Relaxed structures: Hf3Zr2C3N2

In Hf3Zr2C3N2, one C atom in 9 (site 1 of 3) was replaced by H or S. All runs used one cell of 30 atoms, in which the atoms and the lattice relaxed.

H substituting for C (site 1 of 3) in Hf3Zr2C3N2 (Cm), 1 in 9, relaxed in r2SCAN:
30
Lattice="0.001 5.6535 -0.0005 -4.8966 2.8259 0.0005 1.6303 0.9413 13.3629" pbc="T T T"
Zr 0.001 5.653 0.008
N -3.26 3.771 1.383
N 0.001 3.766 1.383
N -1.634 6.598 1.383
Hf 0.002 2.003 2.646
Hf -1.731 4.654 2.648
Hf -3.16 7.48 2.646
C -1.631 2.826 3.972
C -3.264 5.654 3.972
H -0.001 5.652 4.034
Zr -0.001 3.686 5.36
Zr -3.195 3.808 5.361
Zr -1.704 6.636 5.36
N -0.002 1.898 6.71
N -1.647 4.702 6.711
N -3.253 7.529 6.71
Hf -1.632 2.826 8.049
Hf -3.264 5.653 8.049
Hf 0 5.653 8.016
C -3.27 3.765 9.314
C -0.001 3.772 9.311
C -1.629 6.593 9.311
Hf -0.001 1.881 10.684
Hf -1.634 4.709 10.684
Hf -3.267 7.538 10.684
C -1.638 2.828 12.03
C -3.265 5.647 12.03
C 0.003 5.655 12.028
Zr -0.003 3.767 13.323
Zr -1.634 6.594 13.323

H substituting for C (site 1 of 3) in Hf3Zr2C3N2 (Cm), 1 in 9, relaxed in PBEsol:
30
Lattice="0.001 5.6156 -0.0005 -4.8638 2.8069 0.0005 1.6195 0.935 13.261" pbc="T T T"
Zr 0 5.615 0.017
N -3.239 3.745 1.369
N 0.001 3.74 1.369
N -1.623 6.553 1.369
Hf 0.001 1.98 2.624
Hf -1.712 4.626 2.626
Hf -3.147 7.434 2.624
C -1.62 2.807 3.949
C -3.242 5.616 3.949
H -0.001 5.614 3.987
Zr 0 3.66 5.325
Zr -3.172 3.784 5.325
Zr -1.693 6.592 5.325
N -0.002 1.883 6.651
N -1.632 4.673 6.651
N -3.233 7.48 6.651
Hf 0.001 5.615 7.946
Hf -1.621 2.807 7.982
Hf -3.242 5.615 7.982
C -3.247 3.74 9.248
C 0 3.747 9.245
C -1.618 6.549 9.245
Hf -0.001 1.869 10.602
Hf -1.623 4.678 10.602
Hf -3.245 7.487 10.602
C -1.626 2.808 11.939
C -3.244 5.61 11.939
C 0.003 5.617 11.937
Zr -0.003 3.742 13.232
Zr -1.624 6.549 13.232

H substituting for C (site 1 of 3) in Hf3Zr2C3N2 (Cm), 1 in 9, relaxed in HSE06:
30
Lattice="0.001 5.6429 -0.0006 -4.8874 2.8205 0.0006 1.6269 0.9393 13.331" pbc="T T T"
Zr 0.001 5.643 0.012
N -3.253 3.764 1.371
N 0.002 3.758 1.371
N -1.631 6.586 1.371
Hf 0.003 1.999 2.638
Hf -1.726 4.646 2.641
Hf -3.154 7.466 2.638
C -1.628 2.82 3.969
C -3.258 5.643 3.969
H -0.006 5.639 4.041
Zr -0.001 3.672 5.347
Zr -3.183 3.804 5.347
Zr -1.707 6.627 5.347
N -0.002 1.892 6.684
N -1.643 4.694 6.685
N -3.249 7.515 6.684
Hf -1.629 2.821 8.027
Hf -3.258 5.642 8.027
Hf -0.001 5.642 7.99
C -3.264 3.758 9.292
C -0.001 3.765 9.289
C -1.627 6.58 9.289
Hf -0.001 1.877 10.661
Hf -1.631 4.7 10.661
Hf -3.261 7.524 10.661
C -1.635 2.823 12.01
C -3.259 5.637 12.01
C 0.003 5.644 12.008
Zr -0.003 3.76 13.295
Zr -1.631 6.581 13.295

S substituting for C (site 1 of 3) in Hf3Zr2C3N2 (Cm), 1 in 9, relaxed in r2SCAN:
30
Lattice="0.0023 5.7184 -0.0001 -4.9534 2.8572 0.0001 1.6517 0.9536 13.4437" pbc="T T T"
N -3.314 3.804 1.345
N 0.002 3.827 1.345
N -1.636 6.663 1.345
Hf 0.002 2.095 2.628
Hf -1.813 4.67 2.629
Hf -3.136 7.53 2.628
C -1.65 2.858 3.989
C -3.301 5.717 3.989
S 0.002 5.718 4.016
Zr 0.001 3.624 5.443
Zr -3.137 3.906 5.444
Zr -1.813 6.764 5.443
N 0.001 1.889 6.794
N -1.636 4.772 6.795
N -3.315 7.631 6.794
Hf 0 5.717 8.07
Hf -1.649 2.858 8.159
Hf -3.301 5.719 8.159
C -3.296 3.814 9.386
C 0.001 3.806 9.378
C -1.654 6.674 9.378
Hf 0.005 1.898 10.75
Hf -1.65 4.764 10.75
Hf -3.305 7.631 10.75
C -1.646 2.855 12.095
C -3.301 5.723 12.095
C -0.002 5.716 12.087
Zr 0.001 3.811 13.349
Zr -1.651 6.671 13.349
Zr -3.3 3.812 13.44

S substituting for C (site 1 of 3) in Hf3Zr2C3N2 (Cm), 1 in 9, relaxed in PBEsol:
30
Lattice="0.0014 5.6787 -0.0008 -4.9186 2.8381 0.0008 1.6366 0.9449 13.3328" pbc="T T T"
Zr -4.917 2.839 0.002
N -3.294 3.776 1.328
N 0.001 3.804 1.328
N -1.623 6.615 1.328
Hf 0 2.068 2.601
Hf -1.792 4.643 2.602
Hf -3.126 7.483 2.601
C -1.64 2.838 3.966
C -3.279 5.678 3.966
S 0.001 5.678 3.983
Zr -0.001 3.612 5.401
Zr -3.129 3.871 5.401
Zr -1.789 6.71 5.401
N -0.001 1.874 6.732
N -1.627 4.739 6.733
N -3.294 7.579 6.732
Hf -0.002 5.677 8.001
Hf -1.641 2.837 8.08
Hf -3.28 5.678 8.08
C -3.276 3.786 9.314
C -0.001 3.779 9.307
C -1.646 6.626 9.307
Hf 0.001 1.884 10.66
Hf -1.642 4.73 10.66
Hf -3.285 7.576 10.66
C -1.637 2.834 11.995
C -3.281 5.682 11.995
C -0.006 5.674 11.986
Zr -0.002 3.783 13.253
Zr -1.642 6.623 13.253

S substituting for C (site 1 of 3) in Hf3Zr2C3N2 (Cm), 1 in 9, relaxed in HSE06:
30
Lattice="0.0031 5.7057 0.0002 -4.9428 2.8502 -0.0002 1.6495 0.9523 13.4101" pbc="T T T"
Zr -4.941 2.851 -0.001
N -3.307 3.794 1.335
N 0.002 3.82 1.336
N -1.63 6.648 1.336
Hf 0.003 2.089 2.624
Hf -1.808 4.66 2.625
Hf -3.129 7.514 2.624
C -1.646 2.852 3.987
C -3.293 5.704 3.987
S 0.004 5.706 4.013
Zr 0.001 3.613 5.424
Zr -3.127 3.898 5.425
Zr -1.81 6.75 5.424
N 0.001 1.887 6.766
N -1.633 4.761 6.768
N -3.305 7.613 6.766
Hf 0.001 5.705 8.043
Hf -1.645 2.852 8.134
Hf -3.292 5.706 8.134
C -3.289 3.805 9.362
C 0.003 3.798 9.355
C -1.649 6.659 9.355
Hf 0.006 1.894 10.725
Hf -1.645 4.754 10.725
Hf -3.297 7.614 10.725
C -1.641 2.849 12.076
C -3.293 5.71 12.076
C -0.001 5.703 12.068
Zr 0.003 3.803 13.319
Zr -1.645 6.657 13.319
